Relaxed structures: Y4PtAu3

In Y4PtAu3, one Au atom in 12 (site 1 of 3) was replaced by Cu or Zn. All runs used one cell of 32 atoms, in which the atoms and the lattice relaxed.

Y4PtAu3 (Pmm2), relaxed in r2SCAN:
{"group": "Pmm2", "cell": {"a": 3.763, "b": 4.617, "c": 10.767}, "sites": [["Au", "1b", 0, 0.5, 0.5604], ["Au", "1c", 0.5, 0, 0.2349], ["Au", "1d", 0.5, 0.5, 0.0596], ["Pt", "1a", 0, 0, 0.7337], ["Y", "1a", 0, 0, 0.0007], ["Y", "1b", 0, 0.5, 0.2863], ["Y", "1c", 0.5, 0, 0.5168], ["Y", "1d", 0.5, 0.5, 0.7832]]}

Y4PtAu3 (Pmm2), relaxed in PBEsol:
{"group": "Pmm2", "cell": {"a": 3.71, "b": 4.58, "c": 10.674}, "sites": [["Au", "1b", 0, 0.5, 0.5614], ["Au", "1c", 0.5, 0, 0.2337], ["Au", "1d", 0.5, 0.5, 0.0605], ["Pt", "1a", 0, 0, 0.733], ["Y", "1a", 0, 0, 0.0001], ["Y", "1b", 0, 0.5, 0.2871], ["Y", "1c", 0.5, 0, 0.5156], ["Y", "1d", 0.5, 0.5, 0.7841]]}

Cu substituting for Au (site 1 of 3) in Y4PtAu3 (Pmm2), 1 in 12, relaxed in r2SCAN:
{"group": "Fmm2", "cell": {"a": 9.207, "b": 15.051, "c": 21.478}, "sites": [["Au", "4a", 0, 0, 0.9694], ["Au", "8c", 0, 0.1237, 0.7204], ["Au", "8c", 0, 0.1243, 0.2203], ["Au", "8c", 0, 0.2494, 0.9703], ["Au", "16e", 0.2494, 0.1239, 0.6325], ["Cu", "4a", 0, 0, 0.4637], ["Pt", "8b", 0.25, 0.25, 0.383], ["Pt", "8d", 0.2426, 0, 0.3861], ["Y", "4a", 0, 0, 0.1063], ["Y", "4a", 0, 0, 0.6044], ["Y", "8b", 0.25, 0.25, 0.2493], ["Y", "8c", 0, 0.1251, 0.8588], ["Y", "8c", 0, 0.1252, 0.3589], ["Y", "8c", 0, 0.2499, 0.1072], ["Y", "8d", 0.2496, 0, 0.2504], ["Y", "16e", 0.2469, 0.1244, 0.4915]]}

Cu substituting for Au (site 1 of 3) in Y4PtAu3 (Pmm2), 1 in 12, relaxed in PBEsol:
{"group": "Fmm2", "cell": {"a": 9.134, "b": 14.841, "c": 21.291}, "sites": [["Au", "4a", 0, 0, 0.9689], ["Au", "8c", 0, 0.1236, 0.7198], ["Au", "8c", 0, 0.1243, 0.2199], ["Au", "8c", 0, 0.249, 0.9698], ["Au", "16e", 0.2493, 0.1238, 0.6331], ["Cu", "4a", 0, 0, 0.4635], ["Pt", "8b", 0.25, 0.25, 0.3834], ["Pt", "8d", 0.2431, 0, 0.3862], ["Y", "4a", 0, 0, 0.1058], ["Y", "4a", 0, 0, 0.6038], ["Y", "8b", 0.25, 0.25, 0.2496], ["Y", "8c", 0, 0.125, 0.8583], ["Y", "8c", 0, 0.1252, 0.3585], ["Y", "8c", 0, 0.2497, 0.1069], ["Y", "8d", 0.2495, 0, 0.2507], ["Y", "16e", 0.2466, 0.1244, 0.4921]]}

Zn substituting for Au (site 1 of 3) in Y4PtAu3 (Pmm2), 1 in 12, relaxed in r2SCAN:
{"group": "Fmm2", "cell": {"a": 9.214, "b": 15.054, "c": 21.55}, "sites": [["Au", "4a", 0, 0, 0.9694], ["Au", "8c", 0, 0.1241, 0.7206], ["Au", "8c", 0, 0.1244, 0.2198], ["Au", "8c", 0, 0.2486, 0.4697], ["Au", "16e", 0.25, 0.1244, 0.1326], ["Pt", "8b", 0.25, 0.25, 0.3824], ["Pt", "8d", 0.2407, 0, 0.3868], ["Y", "4a", 0, 0, 0.1064], ["Y", "4a", 0, 0, 0.6072], ["Y", "8b", 0.25, 0.25, 0.2489], ["Y", "8c", 0, 0.1248, 0.8588], ["Y", "8c", 0, 0.1261, 0.3574], ["Y", "8c", 0, 0.2494, 0.607], ["Y", "8d", 0.2499, 0, 0.2505], ["Y", "16e", 0.2495, 0.1256, 0.9917], ["Zn", "4a", 0, 0, 0.4649]]}

Zn substituting for Au (site 1 of 3) in Y4PtAu3 (Pmm2), 1 in 12, relaxed in PBEsol:
{"group": "Fmm2", "cell": {"a": 9.14, "b": 14.849, "c": 21.355}, "sites": [["Au", "4a", 0, 0, 0.9688], ["Au", "8c", 0, 0.1241, 0.7201], ["Au", "8c", 0, 0.1243, 0.2194], ["Au", "8c", 0, 0.2485, 0.4693], ["Au", "16e", 0.2499, 0.1242, 0.6332], ["Pt", "8b", 0.25, 0.25, 0.3829], ["Pt", "8d", 0.2413, 0, 0.3869], ["Y", "4a", 0, 0, 0.1059], ["Y", "4a", 0, 0, 0.6065], ["Y", "8b", 0.25, 0.25, 0.2492], ["Y", "8c", 0, 0.1249, 0.8583], ["Y", "8c", 0, 0.1261, 0.357], ["Y", "8c", 0, 0.2495, 0.6067], ["Y", "8d", 0.2499, 0, 0.2507], ["Y", "16e", 0.2494, 0.1256, 0.9923], ["Zn", "4a", 0, 0, 0.4647]]}
